Crystal record: MnCu3Al2 (P4/mmm)

MnCu3Al2 was derived from MnCo3Al2 (P4/mmm) by replacing Co by Ru, then replacing Ru by Cu.

Method
We optimised the atoms and lattice with plane-wave PBEsol in VASP, keeping the symmetry. For comparison we relaxed it with the machine-learned potential MACE-MPA-0.

Computing times, on virtual CPUs of a shared Intel Xeon server
Method | k-points | One run
PBEsol (VASP) | 12×12×4 | not given
MACE-MPA-0 | n/a | under 1 s on 1 CPU
PBEsol+DMFT (w2dynamics) | 18×18×6 | 5 min on 8 CPUs
One run is the wall time to compute the 6-atom cell from scratch, at fixed geometry with those k-points, plus any analysis of its bands, orbitals and charges, which differs between methods. DMFT's k-points and times are for primitive cells, which can have fewer atoms, and one run covers its bands and all the iterations of its loop.

In a related crystal, the magnetocrystalline anisotropy (positive for an easy axis) still moved with levels on about a quarter more k-points along each axis than its usual fine mesh. The formation energy's elemental references include antiferromagnetic fcc Mn. The anisotropy is the energy with the spins across an axis, as a mean over such directions, less that with them along it. Here that axis is the crystal's main axis of symmetry. It is the spin-orbit part alone, with no dipolar or shape energy, for a perfectly ordered crystal at 0 K, from the magnetic force theorem on a finer k-mesh than the one listed (in the first method, 22×22×7). In tests on 17 metals, PBEsol gave the measured sign for 16, but came within a factor of two for only 10. Bulk MnCu3Al2 was computed with parallel spins. At its relaxed geometry under PBEsol, the lower of two antiparallel starts ends about 50 meV per magnetic atom lower, so the moment, gap and stability given are not the ground state's.

Properties
Property | Method and value
Formation energy (eV/atom) | PBEsol gives −0.077, MACE-MPA-0 gives −0.103
Spin moment per atom (μB) | PBEsol gives 0.59
Volume per atom (Å³) | PBEsol gives 12.77, MACE-MPA-0 gives 12.98
Magnetocrystalline anisotropy (positive for an easy axis), in meV/atom | PBEsol gives −0.002

It has no band gap in PBEsol, and the states at the Fermi level are mainly Mn d and Cu d. Dynamical mean-field theory (PBEsol+DMFT in w2dynamics; U = 6 eV and J = 0.76 eV on Mn d) describes the paramagnet at 600 K. Such results depend on U and J. The paramagnet is a bad metal, in which d electrons of Mn scatter too strongly to form quasiparticles, so it has no mass enhancement. It has unscreened d moments of up to 3.4 μB.

Stability
At 0 K, PBEsol finds no imaginary vibration at the zone centre, though MACE-MPA-0 finds it unstable, with imaginary vibration in a supercell of 24 atoms (down to 47i cm⁻¹).

Structure
The crystal is tetragonal (P4/mmm). Its primitive cell in extended XYZ format, in Å:
6
Lattice="2.9354 0 0 0 2.9354 0 0 0 8.8921" pbc="T T T"
Al 0 0 2.924
Al 0 0 5.968
Mn 0 0 0
Cu 1.468 1.468 4.446
Cu 1.468 1.468 1.498
Cu 1.468 1.468 7.394